Relaxed structures: RuSi

In RuSi, every Ru atom was replaced by Fe or Os. Each began in the structure of RuSi, and the atoms and the lattice relaxed within its symmetry.

FeSi (P213), held on the lattice of RuSi, spin-polarized, relaxed in PBEsol (VASP):
{"group": "P2_13", "cell": {"a": 4.69}, "sites": [["Fe", "4a", 0.1289, 0.1289, 0.1289], ["Si", "4a", 0.1592, 0.3408, 0.6592]]}
